Relaxed structures: MgAl10O16

A uniaxial stress strained MgAl10O16 along [1-100]. Positive strain is tensile. The atoms and the rest of the lattice relaxed, so that the only stress is the imposed one.

MgAl10O16 (R3m), relaxed in HSE06 (VASP):
{"group": "R3m", "cell": {"a": 5.655, "c": 27.103}, "sites": [["Al", "3a", 0, 0, 0.3085], ["Al", "3a", 0, 0, 0.502], ["Al", "3a", 0, 0, 0.69], ["Al", "3a", 0, 0, 0.8106], ["Al", "9b", 0.0107, 0.5053, 0.7461], ["Al", "9b", 0.1679, 0.3359, 0.5863], ["Mg", "3a", 0, 0, 0.1903], ["O", "3a", 0, 0, 0.1176], ["O", "3a", 0, 0, 0.3772], ["O", "3a", 0, 0, 0.6244], ["O", "3a", 0, 0, 0.8772], ["O", "9b", 0.0017, 0.5009, 0.3805], ["O", "9b", 0.0024, 0.5012, 0.619], ["O", "9b", 0.0251, 0.5126, 0.1242], ["O", "9b", 0.1872, 0.3744, 0.2114]]}

MgAl10O16 (R3m), relaxed in PBEsol (VASP):
{"group": "R3m", "cell": {"a": 5.677, "c": 27.16}, "sites": [["Al", "3a", 0, 0, 0.1896], ["Al", "3a", 0, 0, 0.31], ["Al", "3a", 0, 0, 0.498], ["Al", "3a", 0, 0, 0.6914], ["Al", "9b", 0.0026, 0.5013, 0.747], ["Al", "9b", 0.1719, 0.3438, 0.5872], ["Mg", "3a", 0, 0, 0.8096], ["O", "3a", 0, 0, 0.1228], ["O", "3a", 0, 0, 0.3757], ["O", "3a", 0, 0, 0.6227], ["O", "3a", 0, 0, 0.8823], ["O", "9b", 0.0407, 0.5204, 0.1219], ["O", "9b", 0.1672, 0.3345, 0.953], ["O", "9b", 0.1682, 0.3365, 0.7141], ["O", "9b", 0.1795, 0.359, 0.2093]]}

MgAl10O16 (R3m), -1.6% uniaxial strain along [1-100], relaxed in HSE06 (VASP):
{"group": "Cm", "cell": {"a": 9.638, "b": 5.687, "c": 9.583, "beta": 109.02}, "sites": [["Al", "2a", 0.0023, 0.5, 0.5062], ["Al", "2a", 0.1898, 0.5, 0.0693], ["Al", "2a", 0.2407, 0, 0.2379], ["Al", "2a", 0.2546, 0.5, 0.7589], ["Al", "2a", 0.3085, 0, 0.9261], ["Al", "2a", 0.3116, 0.5, 0.4324], ["Al", "4b", 0.0024, 0.2483, 0.7587], ["Al", "4b", 0.4983, 0.2582, 0.2388], ["Mg", "2a", 0.1885, 0, 0.5699], ["O", "2a", 0.1121, 0.5, 0.3717], ["O", "2a", 0.1167, 0, 0.8556], ["O", "2a", 0.1168, 0, 0.3529], ["O", "2a", 0.1233, 0.5, 0.873], ["O", "2a", 0.3781, 0, 0.1318], ["O", "2a", 0.3783, 0.5, 0.6315], ["O", "2a", 0.3804, 0.5, 0.1424], ["O", "2a", 0.3978, 0, 0.6353], ["O", "4b", 0.1187, 0.2821, 0.6337], ["O", "4b", 0.1316, 0.2503, 0.1408], ["O", "4b", 0.3689, 0.2529, 0.858], ["O", "4b", 0.3805, 0.2305, 0.373]]}

MgAl10O16 (R3m), -1.6% uniaxial strain along [1-100], relaxed in PBEsol (VASP):
{"group": "Cm", "cell": {"a": 9.676, "b": 5.709, "c": 9.604, "beta": 109.03}, "sites": [["Al", "2a", 0.0022, 0.5, 0.5061], ["Al", "2a", 0.1898, 0.5, 0.0693], ["Al", "2a", 0.2408, 0, 0.238], ["Al", "2a", 0.2545, 0.5, 0.7589], ["Al", "2a", 0.3085, 0, 0.9263], ["Al", "2a", 0.3114, 0.5, 0.4318], ["Al", "4b", 0.0024, 0.2482, 0.7589], ["Al", "4b", 0.4984, 0.2581, 0.2387], ["Mg", "2a", 0.1886, 0, 0.5703], ["O", "2a", 0.1117, 0.5, 0.3713], ["O", "2a", 0.1165, 0, 0.8561], ["O", "2a", 0.1168, 0, 0.3532], ["O", "2a", 0.123, 0.5, 0.8726], ["O", "2a", 0.3784, 0, 0.1319], ["O", "2a", 0.3785, 0.5, 0.6316], ["O", "2a", 0.3806, 0.5, 0.142], ["O", "2a", 0.3976, 0, 0.6355], ["O", "4b", 0.1188, 0.282, 0.6336], ["O", "4b", 0.1314, 0.2498, 0.1402], ["O", "4b", 0.3692, 0.2536, 0.8588], ["O", "4b", 0.3804, 0.2299, 0.3728]]}

MgAl10O16 (R3m), -1.6% uniaxial strain along [1-100], relaxed in r2SCAN (VASP):
{"group": "Cm", "cell": {"a": 9.641, "b": 5.687, "c": 9.581, "beta": 109.04}, "sites": [["Al", "2a", 0.0022, 0.5, 0.506], ["Al", "2a", 0.1897, 0.5, 0.0689], ["Al", "2a", 0.2407, 0, 0.2378], ["Al", "2a", 0.2546, 0.5, 0.759], ["Al", "2a", 0.3087, 0, 0.9267], ["Al", "2a", 0.3117, 0.5, 0.4326], ["Al", "4b", 0.0024, 0.2482, 0.7589], ["Al", "4b", 0.4983, 0.2582, 0.2386], ["Mg", "2a", 0.1884, 0, 0.5697], ["O", "2a", 0.112, 0.5, 0.3716], ["O", "2a", 0.1168, 0, 0.3528], ["O", "2a", 0.1168, 0, 0.8561], ["O", "2a", 0.1231, 0.5, 0.8726], ["O", "2a", 0.3783, 0, 0.1321], ["O", "2a", 0.3785, 0.5, 0.6319], ["O", "2a", 0.3803, 0.5, 0.1419], ["O", "2a", 0.3976, 0, 0.6353], ["O", "4b", 0.1187, 0.2819, 0.6336], ["O", "4b", 0.1315, 0.2503, 0.1403], ["O", "4b", 0.3691, 0.253, 0.8585], ["O", "4b", 0.3804, 0.2305, 0.3729]]}

MgAl10O16 (R3m), -0.8% uniaxial strain along [1-100], relaxed in HSE06 (VASP):
{"group": "Cm", "cell": {"a": 9.717, "b": 5.67, "c": 9.595, "beta": 109.45}, "sites": [["Al", "2a", 0.0022, 0.5, 0.5062], ["Al", "2a", 0.1899, 0.5, 0.0697], ["Al", "2a", 0.2407, 0, 0.2381], ["Al", "2a", 0.2544, 0.5, 0.7589], ["Al", "2a", 0.3085, 0, 0.9258], ["Al", "2a", 0.3111, 0.5, 0.4322], ["Al", "4b", 0.0024, 0.2482, 0.7588], ["Al", "4b", 0.4985, 0.2581, 0.2386], ["Mg", "2a", 0.1894, 0, 0.5704], ["O", "2a", 0.1118, 0.5, 0.3721], ["O", "2a", 0.1172, 0, 0.3528], ["O", "2a", 0.1173, 0, 0.8563], ["O", "2a", 0.1239, 0.5, 0.8731], ["O", "2a", 0.3776, 0, 0.1317], ["O", "2a", 0.3777, 0.5, 0.6316], ["O", "2a", 0.38, 0.5, 0.142], ["O", "2a", 0.3982, 0, 0.6348], ["O", "4b", 0.1183, 0.2814, 0.634], ["O", "4b", 0.1312, 0.2508, 0.1412], ["O", "4b", 0.3693, 0.2523, 0.8575], ["O", "4b", 0.3805, 0.2309, 0.3727]]}

MgAl10O16 (R3m), -0.8% uniaxial strain along [1-100], relaxed in PBEsol (VASP):
{"group": "Cm", "cell": {"a": 9.755, "b": 5.693, "c": 9.617, "beta": 109.48}, "sites": [["Al", "2a", 0.0021, 0.5, 0.5061], ["Al", "2a", 0.1899, 0.5, 0.0697], ["Al", "2a", 0.2408, 0, 0.2381], ["Al", "2a", 0.2545, 0.5, 0.759], ["Al", "2a", 0.3086, 0, 0.926], ["Al", "2a", 0.3109, 0.5, 0.4315], ["Al", "4b", 0.0024, 0.2481, 0.7589], ["Al", "4b", 0.4985, 0.258, 0.2385], ["Mg", "2a", 0.1895, 0, 0.5707], ["O", "2a", 0.1115, 0.5, 0.3718], ["O", "2a", 0.1171, 0, 0.8569], ["O", "2a", 0.1173, 0, 0.3531], ["O", "2a", 0.1237, 0.5, 0.8727], ["O", "2a", 0.3777, 0, 0.1319], ["O", "2a", 0.3778, 0.5, 0.6317], ["O", "2a", 0.3801, 0.5, 0.1415], ["O", "2a", 0.3981, 0, 0.6349], ["O", "4b", 0.1184, 0.2812, 0.634], ["O", "4b", 0.1309, 0.2503, 0.1406], ["O", "4b", 0.3697, 0.2529, 0.8582], ["O", "4b", 0.3805, 0.2304, 0.3725]]}

MgAl10O16 (R3m), -0.8% uniaxial strain along [1-100], relaxed in r2SCAN (VASP):
{"group": "Cm", "cell": {"a": 9.719, "b": 5.671, "c": 9.593, "beta": 109.47}, "sites": [["Al", "2a", 0.0021, 0.5, 0.506], ["Al", "2a", 0.1898, 0.5, 0.0693], ["Al", "2a", 0.2407, 0, 0.238], ["Al", "2a", 0.2545, 0.5, 0.7591], ["Al", "2a", 0.3088, 0, 0.9265], ["Al", "2a", 0.3112, 0.5, 0.4323], ["Al", "4b", 0.0024, 0.2481, 0.759], ["Al", "4b", 0.4985, 0.2581, 0.2385], ["Mg", "2a", 0.1893, 0, 0.5702], ["O", "2a", 0.1118, 0.5, 0.372], ["O", "2a", 0.1172, 0, 0.3528], ["O", "2a", 0.1174, 0, 0.8568], ["O", "2a", 0.1237, 0.5, 0.8727], ["O", "2a", 0.3777, 0, 0.132], ["O", "2a", 0.3779, 0.5, 0.632], ["O", "2a", 0.3799, 0.5, 0.1414], ["O", "2a", 0.398, 0, 0.6347], ["O", "4b", 0.1183, 0.2812, 0.6339], ["O", "4b", 0.131, 0.2508, 0.1407], ["O", "4b", 0.3695, 0.2524, 0.858], ["O", "4b", 0.3804, 0.2308, 0.3726]]}

MgAl10O16 (R3m), +0.8% uniaxial strain along [1-100], relaxed in HSE06 (VASP):
{"group": "Cm", "cell": {"a": 9.873, "b": 5.64, "c": 9.617, "beta": 110.27}, "sites": [["Al", "2a", 0.1899, 0, 0.5684], ["Al", "2a", 0.1916, 0.5, 0.0748], ["Al", "2a", 0.246, 0, 0.2412], ["Al", "2a", 0.259, 0.5, 0.7612], ["Al", "2a", 0.3097, 0, 0.9294], ["Al", "2a", 0.4981, 0, 0.4939], ["Al", "4b", 0.0009, 0.2421, 0.7619], ["Al", "4b", 0.4978, 0.252, 0.241], ["Mg", "2a", 0.3088, 0.5, 0.4285], ["O", "2a", 0.1011, 0.5, 0.3662], ["O", "2a", 0.1206, 0, 0.8589], ["O", "2a", 0.123, 0.5, 0.8685], ["O", "2a", 0.1233, 0, 0.3684], ["O", "2a", 0.3752, 0, 0.1267], ["O", "2a", 0.3818, 0.5, 0.1425], ["O", "2a", 0.3821, 0.5, 0.6473], ["O", "2a", 0.3887, 0, 0.6273], ["O", "4b", 0.1197, 0.2686, 0.6277], ["O", "4b", 0.1303, 0.2487, 0.1437], ["O", "4b", 0.3692, 0.2483, 0.8581], ["O", "4b", 0.3826, 0.2198, 0.3655]]}

MgAl10O16 (R3m), +0.8% uniaxial strain along [1-100], relaxed in PBEsol (VASP):
{"group": "Cm", "cell": {"a": 9.912, "b": 5.662, "c": 9.639, "beta": 110.31}, "sites": [["Al", "2a", 0.1901, 0, 0.5692], ["Al", "2a", 0.1915, 0.5, 0.0746], ["Al", "2a", 0.2459, 0, 0.241], ["Al", "2a", 0.259, 0.5, 0.7613], ["Al", "2a", 0.3097, 0, 0.9295], ["Al", "2a", 0.4981, 0, 0.494], ["Al", "4b", 0.001, 0.2423, 0.7618], ["Al", "4b", 0.4977, 0.252, 0.2409], ["Mg", "2a", 0.3087, 0.5, 0.4281], ["O", "2a", 0.1012, 0.5, 0.3663], ["O", "2a", 0.1205, 0, 0.8594], ["O", "2a", 0.1231, 0.5, 0.8683], ["O", "2a", 0.1233, 0, 0.3683], ["O", "2a", 0.3753, 0, 0.127], ["O", "2a", 0.3819, 0.5, 0.1417], ["O", "2a", 0.3819, 0.5, 0.6469], ["O", "2a", 0.389, 0, 0.6275], ["O", "4b", 0.1196, 0.2689, 0.6281], ["O", "4b", 0.1298, 0.2482, 0.143], ["O", "4b", 0.3696, 0.2487, 0.8586], ["O", "4b", 0.3825, 0.2201, 0.3655]]}

MgAl10O16 (R3m), +0.8% uniaxial strain along [1-100], relaxed in r2SCAN (VASP):
{"group": "Cm", "cell": {"a": 9.876, "b": 5.642, "c": 9.614, "beta": 110.28}, "sites": [["Al", "2a", 0.1898, 0, 0.5683], ["Al", "2a", 0.1913, 0.5, 0.0742], ["Al", "2a", 0.2459, 0, 0.241], ["Al", "2a", 0.2591, 0.5, 0.7614], ["Al", "2a", 0.3099, 0, 0.9299], ["Al", "2a", 0.4982, 0, 0.494], ["Al", "4b", 0.001, 0.2421, 0.762], ["Al", "4b", 0.4977, 0.2521, 0.2408], ["Mg", "2a", 0.3089, 0.5, 0.4287], ["O", "2a", 0.1012, 0.5, 0.3663], ["O", "2a", 0.1208, 0, 0.8594], ["O", "2a", 0.123, 0.5, 0.8681], ["O", "2a", 0.1231, 0, 0.368], ["O", "2a", 0.3753, 0, 0.1271], ["O", "2a", 0.3816, 0.5, 0.142], ["O", "2a", 0.3821, 0.5, 0.6473], ["O", "2a", 0.3887, 0, 0.6274], ["O", "4b", 0.1197, 0.2686, 0.6279], ["O", "4b", 0.13, 0.2486, 0.1431], ["O", "4b", 0.3694, 0.2484, 0.8586], ["O", "4b", 0.3826, 0.22, 0.3656]]}

MgAl10O16 (R3m), +1.6% uniaxial strain along [1-100], relaxed in HSE06 (VASP):
{"group": "Cm", "cell": {"a": 9.952, "b": 5.627, "c": 9.628, "beta": 110.67}, "sites": [["Al", "2a", 0.1903, 0, 0.5687], ["Al", "2a", 0.1918, 0.5, 0.0751], ["Al", "2a", 0.2463, 0, 0.2412], ["Al", "2a", 0.2588, 0.5, 0.7608], ["Al", "2a", 0.3093, 0, 0.929], ["Al", "2a", 0.4984, 0, 0.4939], ["Al", "4b", 0.0005, 0.2423, 0.7622], ["Al", "4b", 0.4979, 0.252, 0.2409], ["Mg", "2a", 0.3081, 0.5, 0.428], ["O", "2a", 0.1007, 0.5, 0.3666], ["O", "2a", 0.1208, 0, 0.8592], ["O", "2a", 0.1231, 0.5, 0.8686], ["O", "2a", 0.1237, 0, 0.3684], ["O", "2a", 0.3749, 0, 0.1265], ["O", "2a", 0.3814, 0.5, 0.142], ["O", "2a", 0.3818, 0.5, 0.6473], ["O", "2a", 0.3889, 0, 0.6271], ["O", "4b", 0.1198, 0.2684, 0.6279], ["O", "4b", 0.1302, 0.2491, 0.1442], ["O", "4b", 0.3692, 0.2479, 0.8578], ["O", "4b", 0.383, 0.2204, 0.3653]]}

MgAl10O16 (R3m), +1.6% uniaxial strain along [1-100], relaxed in PBEsol (VASP):
{"group": "Cm", "cell": {"a": 9.991, "b": 5.648, "c": 9.649, "beta": 110.7}, "sites": [["Al", "2a", 0.1906, 0, 0.5695], ["Al", "2a", 0.1918, 0.5, 0.0749], ["Al", "2a", 0.2463, 0, 0.2411], ["Al", "2a", 0.2587, 0.5, 0.7609], ["Al", "2a", 0.3093, 0, 0.9291], ["Al", "2a", 0.4984, 0, 0.494], ["Al", "4b", 0.0006, 0.2424, 0.7621], ["Al", "4b", 0.4979, 0.2521, 0.2408], ["Mg", "2a", 0.308, 0.5, 0.4275], ["O", "2a", 0.101, 0.5, 0.3668], ["O", "2a", 0.1206, 0, 0.8599], ["O", "2a", 0.1232, 0.5, 0.8684], ["O", "2a", 0.1238, 0, 0.3683], ["O", "2a", 0.375, 0, 0.1269], ["O", "2a", 0.3815, 0.5, 0.6469], ["O", "2a", 0.3816, 0.5, 0.1412], ["O", "2a", 0.3893, 0, 0.6272], ["O", "4b", 0.1196, 0.2686, 0.6283], ["O", "4b", 0.1298, 0.2487, 0.1436], ["O", "4b", 0.3695, 0.2482, 0.8582], ["O", "4b", 0.383, 0.2207, 0.3652]]}

MgAl10O16 (R3m), +1.6% uniaxial strain along [1-100], relaxed in r2SCAN (VASP):
{"group": "Cm", "cell": {"a": 9.954, "b": 5.629, "c": 9.625, "beta": 110.68}, "sites": [["Al", "2a", 0.1903, 0, 0.5686], ["Al", "2a", 0.1914, 0.5, 0.0745], ["Al", "2a", 0.2461, 0, 0.241], ["Al", "2a", 0.2589, 0.5, 0.7611], ["Al", "2a", 0.3096, 0, 0.9295], ["Al", "2a", 0.4984, 0, 0.494], ["Al", "4b", 0.0006, 0.2423, 0.7623], ["Al", "4b", 0.4978, 0.2522, 0.2407], ["Mg", "2a", 0.3082, 0.5, 0.4281], ["O", "2a", 0.1009, 0.5, 0.3667], ["O", "2a", 0.121, 0, 0.8597], ["O", "2a", 0.1231, 0.5, 0.8682], ["O", "2a", 0.1235, 0, 0.368], ["O", "2a", 0.375, 0, 0.127], ["O", "2a", 0.3812, 0.5, 0.1414], ["O", "2a", 0.3818, 0.5, 0.6473], ["O", "2a", 0.389, 0, 0.6272], ["O", "4b", 0.1198, 0.2683, 0.628], ["O", "4b", 0.13, 0.2491, 0.1437], ["O", "4b", 0.3695, 0.248, 0.8583], ["O", "4b", 0.383, 0.2206, 0.3654]]}

MgAl10O16 (R3m), +1.6% uniaxial strain along [1-100], other dimensions held, relaxed in HSE06 (VASP):
{"group": "Cm", "cell": {"a": 9.952, "b": 5.655, "c": 9.624, "beta": 110.16}, "sites": [["Al", "2a", 0.1901, 0, 0.5686], ["Al", "2a", 0.1926, 0.5, 0.0755], ["Al", "2a", 0.2467, 0, 0.2418], ["Al", "2a", 0.2585, 0.5, 0.7606], ["Al", "2a", 0.3086, 0, 0.9288], ["Al", "2a", 0.4981, 0, 0.4938], ["Al", "4b", 0.0004, 0.242, 0.7621], ["Al", "4b", 0.498, 0.252, 0.2409], ["Mg", "2a", 0.3081, 0.5, 0.428], ["O", "2a", 0.1006, 0.5, 0.3659], ["O", "2a", 0.1203, 0, 0.8585], ["O", "2a", 0.1226, 0.5, 0.8687], ["O", "2a", 0.1235, 0, 0.3685], ["O", "2a", 0.3755, 0, 0.1263], ["O", "2a", 0.3821, 0.5, 0.1429], ["O", "2a", 0.3824, 0.5, 0.6475], ["O", "2a", 0.3888, 0, 0.6274], ["O", "4b", 0.1197, 0.2688, 0.6276], ["O", "4b", 0.1314, 0.2489, 0.1445], ["O", "4b", 0.3681, 0.2482, 0.8575], ["O", "4b", 0.383, 0.2196, 0.3656]]}

MgAl10O16 (R3m), +1.6% uniaxial strain along [1-100], other dimensions held, relaxed in PBEsol (VASP):
{"group": "Cm", "cell": {"a": 9.991, "b": 5.677, "c": 9.647, "beta": 110.2}, "sites": [["Al", "2a", 0.1904, 0, 0.5694], ["Al", "2a", 0.1925, 0.5, 0.0753], ["Al", "2a", 0.2466, 0, 0.2417], ["Al", "2a", 0.2585, 0.5, 0.7607], ["Al", "2a", 0.3086, 0, 0.9288], ["Al", "2a", 0.4981, 0, 0.4939], ["Al", "4b", 0.0006, 0.2422, 0.7621], ["Al", "4b", 0.498, 0.252, 0.2408], ["Mg", "2a", 0.3079, 0.5, 0.4275], ["O", "2a", 0.1007, 0.5, 0.366], ["O", "2a", 0.1202, 0, 0.859], ["O", "2a", 0.1226, 0.5, 0.8685], ["O", "2a", 0.1235, 0, 0.3684], ["O", "2a", 0.3756, 0, 0.1267], ["O", "2a", 0.3822, 0.5, 0.6471], ["O", "2a", 0.3822, 0.5, 0.1422], ["O", "2a", 0.3891, 0, 0.6275], ["O", "4b", 0.1196, 0.2692, 0.6279], ["O", "4b", 0.131, 0.2484, 0.1439], ["O", "4b", 0.3685, 0.2485, 0.8579], ["O", "4b", 0.3829, 0.2199, 0.3655]]}

MgAl10O16 (R3m), +1.6% uniaxial strain along [1-100], other dimensions held, relaxed in r2SCAN (VASP):
{"group": "Cm", "cell": {"a": 9.954, "b": 5.657, "c": 9.621, "beta": 110.17}, "sites": [["Al", "2a", 0.1901, 0, 0.5685], ["Al", "2a", 0.1923, 0.5, 0.0748], ["Al", "2a", 0.2465, 0, 0.2416], ["Al", "2a", 0.2586, 0.5, 0.7608], ["Al", "2a", 0.3089, 0, 0.9293], ["Al", "2a", 0.4981, 0, 0.494], ["Al", "4b", 0.0006, 0.242, 0.7622], ["Al", "4b", 0.4979, 0.2521, 0.2407], ["Mg", "2a", 0.3081, 0.5, 0.4281], ["O", "2a", 0.1007, 0.5, 0.366], ["O", "2a", 0.1205, 0, 0.859], ["O", "2a", 0.1225, 0.5, 0.8683], ["O", "2a", 0.1233, 0, 0.3681], ["O", "2a", 0.3756, 0, 0.1268], ["O", "2a", 0.3819, 0.5, 0.1424], ["O", "2a", 0.3824, 0.5, 0.6475], ["O", "2a", 0.3888, 0, 0.6274], ["O", "4b", 0.1198, 0.2689, 0.6277], ["O", "4b", 0.1311, 0.2488, 0.144], ["O", "4b", 0.3684, 0.2482, 0.858], ["O", "4b", 0.3829, 0.2198, 0.3657]]}
